Relaxed structures: HfO2

Hydrostatic pressure was applied to HfO2. The atoms and the lattice relaxed at each pressure.

HfO2 (P21/c), relaxed in AM05 (SIESTA):
{"group": "P2_1/c", "cell": {"a": 5.094, "b": 5.168, "c": 5.267, "beta": 99.61}, "sites": [["Hf", "4e", 0.2232, 0.0431, 0.2916], ["O", "4e", 0.0522, 0.7421, 0.5201], ["O", "4e", 0.4294, 0.1641, 0.6574]]}

HfO2 (P21/c), at 2 GPa, relaxed in r2SCAN (VASP):
{"group": "P2_1/c", "cell": {"a": 5.071, "b": 5.157, "c": 5.238, "beta": 99.34}, "sites": [["Hf", "4e", 0.2233, 0.0414, 0.2921], ["O", "4e", 0.0533, 0.7416, 0.5195], ["O", "4e", 0.427, 0.1604, 0.6613]]}

HfO2 (P21/c), at 2 GPa, relaxed in PBEsol (VASP):
{"group": "P2_1/c", "cell": {"a": 5.054, "b": 5.155, "c": 5.213, "beta": 99.46}, "sites": [["Hf", "4e", 0.2223, 0.0424, 0.2922], ["O", "4e", 0.0542, 0.7411, 0.5179], ["O", "4e", 0.4255, 0.1563, 0.6648]]}

HfO2 (P21/c), at 2 GPa, relaxed in LDA (Quantum ESPRESSO):
{"group": "P2_1/c", "cell": {"a": 5.027, "b": 5.14, "c": 5.174, "beta": 99.3}, "sites": [["Hf", "4e", 0.2221, 0.0417, 0.292], ["O", "4e", 0.0546, 0.7407, 0.5166], ["O", "4e", 0.423, 0.1519, 0.6685]]}

HfO2 (P21/c), at 2 GPa, relaxed in AM05 (SIESTA):
{"group": "P2_1/c", "cell": {"a": 5.068, "b": 5.166, "c": 5.23, "beta": 99.39}, "sites": [["Hf", "4e", 0.2227, 0.0426, 0.2916], ["O", "4e", 0.0535, 0.7413, 0.518], ["O", "4e", 0.4257, 0.157, 0.6635]]}

HfO2 (P21/c), at 4 GPa, relaxed in r2SCAN (VASP):
{"group": "P2_1/c", "cell": {"a": 5.047, "b": 5.157, "c": 5.202, "beta": 99.13}, "sites": [["Hf", "4e", 0.223, 0.0411, 0.2919], ["O", "4e", 0.0544, 0.7408, 0.5179], ["O", "4e", 0.4235, 0.1536, 0.6672]]}

HfO2 (P21/c), at 4 GPa, relaxed in PBEsol (VASP):
{"group": "P2_1/c", "cell": {"a": 5.028, "b": 5.155, "c": 5.176, "beta": 99.2}, "sites": [["Hf", "4e", 0.2221, 0.042, 0.2919], ["O", "4e", 0.0553, 0.7403, 0.5164], ["O", "4e", 0.4218, 0.1494, 0.6707]]}

HfO2 (P21/c), at 4 GPa, relaxed in LDA (Quantum ESPRESSO):
{"group": "P2_1/c", "cell": {"a": 5.001, "b": 5.141, "c": 5.135, "beta": 98.99}, "sites": [["Hf", "4e", 0.222, 0.0413, 0.2915], ["O", "4e", 0.0556, 0.74, 0.5153], ["O", "4e", 0.4191, 0.1449, 0.6744]]}

HfO2 (P21/c), at 4 GPa, relaxed in AM05 (SIESTA):
{"group": "P2_1/c", "cell": {"a": 5.042, "b": 5.167, "c": 5.19, "beta": 99.11}, "sites": [["Hf", "4e", 0.2226, 0.042, 0.2914], ["O", "4e", 0.0546, 0.7404, 0.5167], ["O", "4e", 0.4216, 0.1494, 0.6701]]}

HfO2 (P21/c), at 6 GPa, relaxed in r2SCAN (VASP):
{"group": "P2_1/c", "cell": {"a": 5.025, "b": 5.157, "c": 5.168, "beta": 98.9}, "sites": [["Hf", "4e", 0.2228, 0.0407, 0.2916], ["O", "4e", 0.0551, 0.7401, 0.5164], ["O", "4e", 0.4203, 0.1475, 0.6727]]}

HfO2 (P21/c), at 6 GPa, relaxed in LDA (Quantum ESPRESSO):
{"group": "P2_1/c", "cell": {"a": 4.976, "b": 5.14, "c": 5.095, "beta": 98.65}, "sites": [["Hf", "4e", 0.2221, 0.0408, 0.2908], ["O", "4e", 0.0563, 0.7393, 0.514], ["O", "4e", 0.4155, 0.1386, 0.68]]}

HfO2 (P21/c), at 6 GPa, relaxed in AM05 (SIESTA):
{"group": "P2_1/c", "cell": {"a": 5.014, "b": 5.168, "c": 5.148, "beta": 98.77}, "sites": [["Hf", "4e", 0.2225, 0.0415, 0.2907], ["O", "4e", 0.0556, 0.7395, 0.5151], ["O", "4e", 0.4174, 0.1418, 0.6766]]}
